Relaxed structures: Ge3As4

In Ge3As4, every Ge atom was replaced by Si or Sn. Each began in the structure of Ge3As4, and the atoms and the lattice relaxed within its symmetry.

Sn3As4 (P-43m), relaxed in PBE (VASP):
{"group": "P-43m", "cell": {"a": 5.867}, "sites": [["As", "4e", 0.2863, 0.2863, 0.7137], ["Sn", "3d", 0, 0, 0.5]]}

Si3As4 (P-43m), held on the lattice of Ge3As4, relaxed in PBE (VASP):
{"group": "P-43m", "cell": {"a": 5.523}, "sites": [["As", "4e", 0.2739, 0.2739, 0.7261], ["Si", "3d", 0, 0, 0.5]]}
